Relaxed structures: Si3Ge2Sn

Films of Si3Ge2Sn with (010) faces were cut to different thicknesses. Hydrogen caps every broken bond. Indices refer to the conventional cell of the ordered crystal (Imm2). On the tetragonal axes of the simpler crystal in which Si and Ge aren't told apart, (010) is of the type {100}. The in-plane lattice was held at the bulk's, and all atoms relaxed.

The (010) surface of Si3Ge2Sn (Imm2), 4.0 Å film, hydrogen-capped, relaxed in PBEsol (VASP):
24
Lattice="4.0255 0 0 0 17.0925 0 0 0 17.7726" pbc="T T F"
H 0 11.808 6.399
H 2.013 15.184 6.602
H 0 0.545 6.655
H 2.013 3.625 6.682
H 2.013 9.42 6.725
H 0 6.274 6.767
Sn 0 12.782 7.821
Si 2.013 14.322 7.836
Si 0 1.439 7.869
Si 2.013 2.711 7.88
Ge 0 7.177 8.022
Ge 2.013 8.551 8.004
Ge 0 0.004 9.768
Ge 2.013 15.724 9.75
Si 0 5.776 9.937
Si 2.013 9.985 9.904
Si 0 11.257 9.892
Sn 2.013 4.236 9.952
H 0 0.874 11.047
H 2.013 14.82 11.005
H 2.013 9.091 11.118
H 0 12.172 11.09
H 0 6.637 11.17
H 2.013 3.261 11.373

The (010) surface of Si3Ge2Sn (Imm2), 6.0 Å film, hydrogen-capped, relaxed in PBEsol (VASP):
30
Lattice="4.0255 0 0 0 17.0925 0 0 0 19.7875" pbc="T T F"
H 0 11.929 6.388
H 2.013 3.504 6.589
H 0 0.41 6.749
H 0 6.29 6.698
H 2.013 9.438 6.701
H 2.013 15.281 6.729
Si 2.013 2.654 7.834
Si 0 1.382 7.903
Sn 0 12.839 7.855
Si 2.013 14.382 7.938
Ge 0 7.174 7.969
Ge 2.013 8.553 7.971
Ge 0 0.06 9.894
Sn 2.013 4.21 9.894
Si 0 5.773 9.894
Si 2.013 9.968 9.894
Si 0 11.258 9.894
Ge 2.013 15.738 9.894
Ge 0 7.174 11.818
Ge 2.013 8.553 11.816
Si 2.013 14.382 11.85
Si 0 1.382 11.884
Sn 0 12.839 11.933
Si 2.013 2.654 11.954
H 0 0.41 13.038
H 0 6.29 13.089
H 2.013 9.438 13.087
H 2.013 15.281 13.059
H 2.013 3.504 13.198
H 0 11.929 13.399

The (010) surface of Si3Ge2Sn (Imm2), 8.1 Å film, hydrogen-capped, relaxed in PBEsol (VASP):
36
Lattice="4.0255 0 0 0 17.0925 0 0 0 21.8025" pbc="T T F"
H 0 12.05 6.326
H 2.013 3.4 6.573
H 0 6.265 6.688
H 2.013 9.419 6.66
H 0 0.33 6.842
H 2.013 15.381 6.802
Sn 0 12.9 7.827
Si 2.013 2.6 7.851
Ge 0 7.166 7.948
Ge 2.013 8.542 7.938
Si 0 1.331 7.971
Si 2.013 14.438 7.978
Si 2.013 9.979 9.844
Si 0 11.268 9.824
Sn 2.013 4.213 9.868
Si 0 5.779 9.883
Ge 0 0.054 9.998
Ge 2.013 15.726 9.986
Ge 0 7.18 11.816
Ge 2.013 8.6 11.804
Sn 0 12.759 11.935
Si 2.013 14.325 11.92
Si 0 1.433 11.958
Si 2.013 2.722 11.979
Si 0 5.892 13.825
Si 2.013 9.878 13.831
Ge 2.013 15.713 13.854
Ge 0 17.088 13.864
Sn 2.013 4.354 13.975
Si 0 11.146 13.952
H 0 6.834 15
H 2.013 8.876 14.961
H 0 0.872 15.142
H 2.013 14.811 15.114
H 0 11.946 15.23
H 2.013 3.503 15.477
